Relaxed structures: HgTe

A uniaxial stress strained HgTe along [110]. Positive strain is tensile. The atoms and the rest of the lattice relaxed, so that the only stress is the imposed one.

HgTe (F-43m), -1.6% uniaxial strain along [110], relaxed in PBE (VASP):
{"group": "Imm2", "cell": {"a": 4.631, "b": 4.704, "c": 6.73}, "sites": [["Hg", "2a", 0, 0, 0.0016], ["Te", "2b", 0, 0.5, 0.2484]]}

HgTe (F-43m), -0.8% uniaxial strain along [110], relaxed in PBE (VASP):
{"group": "Imm2", "cell": {"a": 4.669, "b": 4.705, "c": 6.694}, "sites": [["Hg", "2a", 0, 0, 0.0008], ["Te", "2b", 0, 0.5, 0.2492]]}

HgTe (F-43m), +0.8% uniaxial strain along [110], relaxed in PBE (VASP):
{"group": "Imm2", "cell": {"a": 4.709, "b": 4.744, "c": 6.617}, "sites": [["Hg", "2a", 0, 0, 0.0007], ["Te", "2b", 0, 0.5, 0.2493]]}

HgTe (F-43m), +1.6% uniaxial strain along [110], relaxed in PBE (VASP):
{"group": "Imm2", "cell": {"a": 4.713, "b": 4.782, "c": 6.578}, "sites": [["Hg", "2a", 0, 0, 0.9987], ["Te", "2b", 0, 0.5, 0.7513]]}

HgTe (F-43m), +1.6% uniaxial strain along [110], other dimensions held, relaxed in PBE (VASP):
{"group": "Imm2", "cell": {"a": 4.707, "b": 4.782, "c": 6.656}, "sites": [["Hg", "2a", 0, 0, 0.9986], ["Te", "2b", 0, 0.5, 0.7514]]}
